Relaxed structures: TiTaSi2

In strained TiTaSi2, one Si atom in 16 was replaced by Al, As or Sb. All runs used one cell of 32 atoms, in which the atoms and the lattice normal to the strained plane relaxed.

TiTaSi2 (Immm), under +1% of biaxial strain in the (010) plane (on the ordered crystal's own axes), relaxed in PBE (VASP):
{"group": "Immm", "cell": {"a": 3.607, "b": 4.503, "c": 7.595}, "sites": [["Si", "4j", 0, 0.5, 0.2545], ["Ta", "2c", 0, 0, 0.5], ["Ti", "2a", 0, 0, 0]]}

Al substituting for Si in TiTaSi2 (Immm), under +1% of biaxial strain in the (010) plane (on the ordered crystal's own axes), 1 in 16, relaxed in PBE (VASP):
{"group": "Fmm2", "cell": {"a": 9.008, "b": 14.427, "c": 15.191}, "sites": [["Al", "4a", 0, 0, 0.598], ["Si", "4a", 0, 0, 0.097], ["Si", "4a", 0, 0, 0.3496], ["Si", "4a", 0, 0, 0.8545], ["Si", "8c", 0, 0.2473, 0.5976], ["Si", "8c", 0, 0.2499, 0.352], ["Si", "16e", 0.2323, 0.1243, 0.6016], ["Si", "16e", 0.2486, 0.1256, 0.3473], ["Ta", "8b", 0.25, 0.25, 0.4761], ["Ta", "8c", 0, 0.1256, 0.2236], ["Ta", "8c", 0, 0.1265, 0.7303], ["Ta", "8d", 0.2491, 0, 0.4747], ["Ti", "8b", 0.25, 0.25, 0.223], ["Ti", "8c", 0, 0.1258, 0.9757], ["Ti", "8c", 0, 0.1264, 0.4693], ["Ti", "8d", 0.2498, 0, 0.7242]]}

As substituting for Si in TiTaSi2 (Immm), under +1% of biaxial strain in the (010) plane (on the ordered crystal's own axes), 1 in 16, relaxed in PBE (VASP):
{"group": "Fmm2", "cell": {"a": 9.102, "b": 14.427, "c": 15.191}, "sites": [["As", "4a", 0, 0, 0.5959], ["Si", "4a", 0, 0, 0.0979], ["Si", "4a", 0, 0, 0.3547], ["Si", "4a", 0, 0, 0.8496], ["Si", "8c", 0, 0.2481, 0.0975], ["Si", "8c", 0, 0.2498, 0.8521], ["Si", "16e", 0.224, 0.1259, 0.1018], ["Si", "16e", 0.2487, 0.125, 0.8475], ["Ta", "8b", 0.25, 0.25, 0.4763], ["Ta", "8c", 0, 0.1239, 0.2293], ["Ta", "8c", 0, 0.1266, 0.7255], ["Ta", "8d", 0.248, 0, 0.9765], ["Ti", "8b", 0.25, 0.25, 0.2231], ["Ti", "8c", 0, 0.1238, 0.9701], ["Ti", "8c", 0, 0.127, 0.4734], ["Ti", "8d", 0.2493, 0, 0.7227]]}

Sb substituting for Si in TiTaSi2 (Immm), under +1% of biaxial strain in the (010) plane (on the ordered crystal's own axes), 1 in 16, relaxed in PBE (VASP):
32
Lattice="-0.0057 7.2135 4.6133 -0.0057 -7.2135 4.6133 7.5897 0 4.6039" pbc="T T T"
Ta 0.118 -1.879 2.462
Ta 0.118 1.874 2.462
Si 1.901 -0.002 2.667
Ta 3.81 -0.002 4.716
Ta 3.922 -3.618 4.768
Ti 7.554 -0.002 4.772
Ta 3.922 3.614 4.768
Si 1.859 -5.366 4.922
Si 1.864 -1.853 4.901
Si 1.864 1.849 4.901
Si 1.859 5.362 4.922
Ti 3.639 -1.88 7.039
Ti 3.639 1.876 7.039
Ti 3.66 -5.41 7.062
Si 5.655 -3.6 7.098
Ta 0.104 -1.792 7.09
Sb 5.629 -0.002 7.101
Ta 0.104 1.788 7.09
Si 5.655 3.596 7.098
Ti 3.66 5.406 7.062
Si 1.945 -0.002 7.415
Si 1.907 -3.604 7.541
Si 1.907 3.6 7.541
Si 5.711 -5.433 9.085
Si 5.711 5.429 9.085
Ti 7.441 -3.607 9.384
Ta 3.812 -0.002 9.438
Ti 7.57 -0.002 9.381
Ti 7.441 3.603 9.384
Si 5.716 -1.773 9.773
Si 5.716 1.769 9.773
Si 5.652 -0.002 11.73
